Relaxed structures: GeO2

In GeO2, a fraction x of the Ge atoms was replaced by Sn. Every composition used one cell of 12 atoms with 4 of these sites, and the atoms and the lattice relaxed.

GeO2 (P42/mnm), relaxed in optB88-vdW (VASP):
{"group": "P4_2/mnm", "cell": {"a": 4.457, "c": 2.911}, "sites": [["Ge", "2a", 0, 0, 0], ["O", "4f", 0.1938, 0.8062, 0.5]]}

SnGe3O8 (Immm), relaxed in optB88-vdW (VASP):
{"group": "Immm", "cell": {"a": 5.999, "b": 6.39, "c": 6.488}, "sites": [["Ge", "2b", 0, 0.5, 0.5], ["Ge", "4f", 0.2474, 0, 0.5], ["O", "4i", 0, 0, 0.3146], ["O", "4j", 0, 0.5, 0.1894], ["O", "8n", 0.2337, 0.3005, 0.5], ["Sn", "2a", 0, 0, 0]]}

SnGeO4 (I41md), relaxed in optB88-vdW (VASP):
{"group": "I4_1md", "cell": {"a": 6.573, "c": 6.158}, "sites": [["Ge", "4a", 0, 0, 0.5024], ["O", "8b", 0, 0.3056, 0.5163], ["O", "8b", 0, 0.31, 0.9827], ["Sn", "4a", 0, 0, 0.9995]]}

SnGeO4 (I41md), relaxed in LDA (CP2K):
{"group": "I4_1md", "cell": {"a": 6.432, "c": 6.04}, "sites": [["Ge", "4a", 0, 0, 0.5025], ["O", "8b", 0, 0.306, 0.5161], ["O", "8b", 0, 0.3102, 0.9831], ["Sn", "4a", 0, 0, 0.9993]]}

Sn3GeO8 (Immm), relaxed in optB88-vdW (VASP):
{"group": "Immm", "cell": {"a": 6.325, "b": 6.675, "c": 6.693}, "sites": [["Ge", "2d", 0, 0.5, 0], ["O", "4g", 0, 0.2026, 0], ["O", "4h", 0, 0.3031, 0.5], ["O", "8m", 0.233, 0.5, 0.1873], ["Sn", "2c", 0, 0, 0.5], ["Sn", "4e", 0.2494, 0.5, 0.5]]}
